Relaxed structures: RhPt

Films of RhPt with (10-10) faces were cut to different thicknesses. Each has the bulk's composition, and bare surfaces. Indices refer to the conventional cell of the ordered crystal (R-3m). On the cubic axes of the simpler crystal in which Rh and Pt aren't told apart, (10-10) is of the type {211}. The in-plane lattice was held at the bulk's, and all atoms relaxed.

The (10-10) surface of RhPt (R-3m), 6.3 Å film, relaxed in PBEsol (VASP):
16
Lattice="13.3097 0 0 0 2.7245 0 0 0 18.5104" pbc="T T F"
Pt 8.943 1.362 6.612
Rh 2.294 1.362 6.706
Pt 4.476 0 7.275
Rh 11.133 0 7.35
Pt 0.001 1.362 7.953
Rh 6.655 1.362 8.048
Rh 2.161 0 8.897
Pt 8.842 0 8.896
Pt 4.468 1.362 9.615
Rh 11.149 1.362 9.613
Rh 6.655 0 10.462
Pt -0.001 0 10.557
Rh 2.177 1.362 11.161
Pt 8.834 1.362 11.235
Rh 11.015 0 11.804
Pt 4.367 0 11.898
